Relaxed structures: Cs2BiF6

Films of Cs2BiF6 were cut with (110) or (111) faces. Each has the bulk's composition, and bare surfaces. Indices refer to the conventional cell of the ordered crystal (Fm-3m). The in-plane lattice was held at the bulk's, and all atoms relaxed.

Cs2BiF6 (Fm-3m), relaxed in PBEsol:
{"group": "Fm-3m", "cell": {"a": 9.307}, "sites": [["Bi", "4a", 0, 0, 0], ["Cs", "8c", 0.25, 0.25, 0.25], ["F", "24e", 0, 0, 0.2292]]}

The (110) surface of Cs2BiF6 (Fm-3m), 9.9 Å film, relaxed in r2SCAN:
27
Lattice="6.5865 0 0 0 9.3147 0 0 0 22.5981" pbc="T T F"
F 1.67 4.657 6.648
F 4.916 4.657 6.648
Bi 3.293 4.657 7.932
F 3.293 2.587 8.055
F 3.293 6.728 8.055
Cs 0 2.367 8.275
Cs 0 6.947 8.275
F 1.877 4.657 9.465
F 4.71 4.657 9.465
F 1.538 0 9.67
F 5.049 0 9.67
Bi 0 0 11.299
F 0 2.244 11.299
Cs 3.293 2.188 11.299
F 0 7.071 11.299
Cs 3.293 7.127 11.299
F 1.538 0 12.928
F 5.049 0 12.928
F 1.877 4.657 13.133
F 4.71 4.657 13.133
Cs 0 2.367 14.323
Cs 0 6.947 14.323
F 3.293 2.587 14.543
F 3.293 6.728 14.543
Bi 3.293 4.657 14.666
F 1.67 4.657 15.95
F 4.916 4.657 15.95

The (110) surface of Cs2BiF6 (Fm-3m), 9.9 Å film, relaxed in PBEsol:
27
Lattice="6.5811 0 0 0 9.3071 0 0 0 22.5981" pbc="T T F"
F 1.592 4.654 6.695
F 4.989 4.654 6.695
Bi 3.291 4.654 7.946
F 3.291 2.551 8.124
F 3.291 6.756 8.124
Cs 0 2.454 8.256
Cs 0 6.853 8.256
F 1.865 4.654 9.522
F 4.717 4.654 9.522
F 1.511 0 9.73
F 5.07 0 9.73
Bi 0 0 11.299
F 0 2.187 11.299
Cs 3.291 2.299 11.299
Cs 3.291 7.008 11.299
F 0 7.12 11.299
F 1.511 0 12.868
F 5.07 0 12.868
F 1.865 4.654 13.076
F 4.717 4.654 13.076
Cs 0 2.454 14.342
Cs 0 6.853 14.342
F 3.291 2.551 14.474
F 3.291 6.756 14.474
Bi 3.291 4.654 14.652
F 1.592 4.654 15.904
F 4.989 4.654 15.904

The (111) surface of Cs2BiF6 (Fm-3m), 10.7 Å film, relaxed in r2SCAN:
18
Lattice="6.5865 0 0 -3.2932 5.7041 0 0 0 21.0614" pbc="T T F"
Cs 0 0 6.693
F -1.587 2.886 6.672
F 1.587 2.886 6.672
F 0 5.636 6.672
Bi 0 3.803 7.758
F 0 2.096 9.041
F -1.478 4.656 9.041
F 1.478 4.656 9.041
Cs 3.293 1.901 9.246
Cs 0 3.803 11.815
F 1.815 1.048 12.021
F 4.771 1.048 12.021
F 3.293 3.608 12.021
Bi 3.293 1.901 13.303
Cs 0 0 14.368
F 3.293 0.068 14.39
F 1.706 2.818 14.39
F 4.881 2.818 14.39

The (111) surface of Cs2BiF6 (Fm-3m), 10.7 Å film, relaxed in PBEsol:
18
Lattice="6.5811 0 0 -3.2906 5.6994 0 0 0 21.0614" pbc="T T F"
F -1.59 2.882 6.686
F 1.59 2.882 6.686
F 0 5.635 6.686
Cs 0 0 6.752
Bi 0 3.8 7.77
F 0 2.089 9.055
F -1.481 4.655 9.055
F 1.481 4.655 9.055
Cs 3.291 1.9 9.245
Cs 0 3.8 11.817
F 1.809 1.045 12.006
F 4.772 1.045 12.006
F 3.291 3.61 12.006
Bi 3.291 1.9 13.291
Cs 0 0 14.309
F 3.291 0.064 14.375
F 1.701 2.818 14.375
F 4.88 2.818 14.375
